Computed properties of Y2NCl3 (Pbcn)

The starting structure is a calculated one from the Materials Cloud three-dimensional crystals database, as copied in the data set Massive Atomic Diversity.

Method
Our DFT code relaxed the cell in HSE06, with our DFT code's soft PAW datasets, plane waves to 420 eV, Gaussian smearing of 0.02 eV. A copy was also relaxed with the machine-learned potential MACE-MPA-0, r2SCAN+D3(BJ)-ATM (our DFT code) and PBEsol (our DFT code).

Computing times, on virtual CPUs of a shared AMD EPYC server
Method | k-points | One run
HSE06 (our DFT code) | 3×3×2 | 1.7 min on 2 CPUs
HSE06 (VASP) | 2×2×1 | not given
PBEsol (our DFT code) | 3×3×2 | 53 s on 1 CPU
r2SCAN (our DFT code) | 3×3×2 | 1.7 min on 1 CPU
mBEEF (VASP) | 3×3×2 | not given
r2SCAN+D3(BJ)-ATM (our DFT code) | 3×3×2 | 32 s on 1 CPU
RS-DDH (VASP) | 2×2×1 | not given
MACE-MPA-0 | n/a | under 1 s on 1 CPU
One run is the wall time to compute the 24-atom cell from scratch, at fixed geometry with those k-points, plus any analysis of its bands, orbitals and charges, which differs between methods. One run of RS-DDH (VASP) leaves out the run for its permittivity. Semilocal runs correct the energies, forces and stresses of HSE06 (VASP) for a coarse k-mesh, and a single run's time leaves them out.

Properties
Property | Method and value
Formation energy (eV/atom) | HSE06 gives −2.321, MACE-MPA-0 gives −2.207, r2SCAN+D3(BJ)-ATM gives −2.533, PBEsol gives −2.232
Bulk modulus (GPa) | MACE-MPA-0 gives 50, PBEsol gives 67
Shear modulus (GPa) | MACE-MPA-0 gives 25, PBEsol gives 29

Experiment
The measured lattice constant c is 6.1 Å (quoted by Wikipedia, n.d.), while HSE06 gives 6.103 Å. The measured lattice constant b is 6.676 Å (quoted by Wikipedia, n.d.), while HSE06 gives 6.698 Å. The measured lattice constant a is 12.761 Å (quoted by Wikipedia, n.d.), while HSE06 gives 12.835 Å.

Stability
At 0 K, PBEsol finds no imaginary vibration at the zone centre.

Structure
{"space_group": "Pbcn (No. 60)", "abc_angstrom": [12.835, 6.698, 6.103], "angles": [90, 90, 90], "sites": [["N", "4c", 0, 0.0141, 0.75], ["Cl", "4c", 0, 0.4882, 0.25], ["Cl", "8d", 0.2243, 0.1327, 0.3844], ["Y", "8d", 0.0914, 0.1691, 0.0093]]}

Y has 5 Cl at 2.75 to 3.02 and 2 N at 2.23 to 2.24 Å.